Relaxed structures: InGeO3

In InGeO3, one Ge atom in 6 was replaced by Sn, Sb or Pb. All runs used one cell of 30 atoms, in which the atoms and the lattice relaxed.

InGeO3 (P-31m), relaxed in PBEsol (Quantum ESPRESSO):
{"group": "P-31m", "cell": {"a": 5.319, "c": 5.936}, "sites": [["Ge", "2e", 0, 0, 0.2955], ["In", "2c", "1/3", "2/3", 0], ["O", "6k", 0, 0.3195, 0.1984]]}

Sn substituting for Ge in InGeO3 (P-31m), 1 in 6, relaxed in r2SCAN (VASP):
{"group": "R3m", "cell": {"a": 9.282, "c": 18.19}, "sites": [["Ge", "3a", 0, 0, 0.2424], ["Ge", "3a", 0, 0, 0.4315], ["Ge", "3a", 0, 0, 0.5666], ["Ge", "3a", 0, 0, 0.7645], ["Ge", "3a", 0, 0, 0.9008], ["In", "18c", 0.0021, 0.3353, 0.3328], ["O", "9b", 0.1044, 0.2088, 0.9364], ["O", "9b", 0.105, 0.21, 0.5995], ["O", "9b", 0.1065, 0.213, 0.2693], ["O", "9b", 0.2097, 0.1048, 0.7312], ["O", "9b", 0.2098, 0.1049, 0.3969], ["O", "9b", 0.2182, 0.4364, 0.7316], ["Sn", "3a", 0, 0, 0.1031]]}

Sn substituting for Ge in InGeO3 (P-31m), 1 in 6, relaxed in PBEsol (Quantum ESPRESSO):
{"group": "R3m", "cell": {"a": 9.269, "c": 18.091}, "sites": [["Ge", "3a", 0, 0, 0.2429], ["Ge", "3a", 0, 0, 0.4311], ["Ge", "3a", 0, 0, 0.5671], ["Ge", "3a", 0, 0, 0.7641], ["Ge", "3a", 0, 0, 0.9012], ["In", "18c", 0.0021, 0.3353, 0.3328], ["O", "9b", 0.105, 0.21, 0.9364], ["O", "9b", 0.1058, 0.2115, 0.5992], ["O", "9b", 0.1073, 0.2147, 0.2686], ["O", "9b", 0.2111, 0.1055, 0.3969], ["O", "9b", 0.2112, 0.1056, 0.7316], ["O", "9b", 0.2171, 0.4343, 0.7322], ["Sn", "3a", 0, 0, 0.1025]]}

Sb substituting for Ge in InGeO3 (P-31m), 1 in 6, relaxed in r2SCAN (VASP):
{"group": "R3m", "cell": {"a": 9.318, "c": 18.383}, "sites": [["Ge", "3a", 0, 0, 0.2463], ["Ge", "3a", 0, 0, 0.4312], ["Ge", "3a", 0, 0, 0.5669], ["Ge", "3a", 0, 0, 0.7644], ["Ge", "3a", 0, 0, 0.9015], ["In", "18c", 0.0032, 0.3356, 0.3323], ["O", "9b", 0.1038, 0.2076, 0.9384], ["O", "9b", 0.1048, 0.2096, 0.6001], ["O", "9b", 0.1074, 0.2148, 0.2684], ["O", "9b", 0.2087, 0.1043, 0.3952], ["O", "9b", 0.2093, 0.1047, 0.7309], ["O", "9b", 0.2195, 0.4389, 0.7319], ["Sb", "3a", 0, 0, 0.1014]]}

Sb substituting for Ge in InGeO3 (P-31m), 1 in 6, relaxed in PBEsol (Quantum ESPRESSO):
{"group": "R3m", "cell": {"a": 9.306, "c": 18.277}, "sites": [["Ge", "3a", 0, 0, 0.2475], ["Ge", "3a", 0, 0, 0.4309], ["Ge", "3a", 0, 0, 0.5675], ["Ge", "3a", 0, 0, 0.764], ["Ge", "3a", 0, 0, 0.9019], ["In", "18c", 0.0032, 0.3357, 0.3323], ["O", "9b", 0.1044, 0.2089, 0.9385], ["O", "9b", 0.1056, 0.2111, 0.5997], ["O", "9b", 0.1083, 0.2167, 0.2676], ["O", "9b", 0.2096, 0.1048, 0.395], ["O", "9b", 0.2108, 0.1054, 0.7312], ["O", "9b", 0.218, 0.4361, 0.7326], ["Sb", "3a", 0, 0, 0.1012]]}

Pb substituting for Ge in InGeO3 (P-31m), 1 in 6, relaxed in r2SCAN (VASP):
{"group": "R3m", "cell": {"a": 9.315, "c": 18.292}, "sites": [["Ge", "3a", 0, 0, 0.2525], ["Ge", "3a", 0, 0, 0.4318], ["Ge", "3a", 0, 0, 0.5666], ["Ge", "3a", 0, 0, 0.7641], ["Ge", "3a", 0, 0, 0.9013], ["In", "18c", 0.0015, 0.3314, 0.6661], ["O", "9b", 0.1045, 0.209, 0.9364], ["O", "9b", 0.1048, 0.2097, 0.5983], ["O", "9b", 0.1075, 0.215, 0.2688], ["O", "9b", 0.2069, 0.1034, 0.3943], ["O", "9b", 0.2087, 0.1044, 0.73], ["O", "9b", 0.2145, 0.4291, 0.731], ["Pb", "3a", 0, 0, 0.1113]]}

Pb substituting for Ge in InGeO3 (P-31m), 1 in 6, relaxed in PBEsol (Quantum ESPRESSO):
{"group": "R3m", "cell": {"a": 9.302, "c": 18.187}, "sites": [["Ge", "3a", 0, 0, 0.2546], ["Ge", "3a", 0, 0, 0.4317], ["Ge", "3a", 0, 0, 0.5674], ["Ge", "3a", 0, 0, 0.7638], ["Ge", "3a", 0, 0, 0.9019], ["In", "18c", 0.0017, 0.3314, 0.6661], ["O", "9b", 0.1052, 0.2103, 0.9362], ["O", "9b", 0.1056, 0.2112, 0.5978], ["O", "9b", 0.1084, 0.2169, 0.2679], ["O", "9b", 0.2075, 0.1038, 0.3939], ["O", "9b", 0.2101, 0.1051, 0.7303], ["O", "9b", 0.2138, 0.4276, 0.7314], ["Pb", "3a", 0, 0, 0.1114]]}
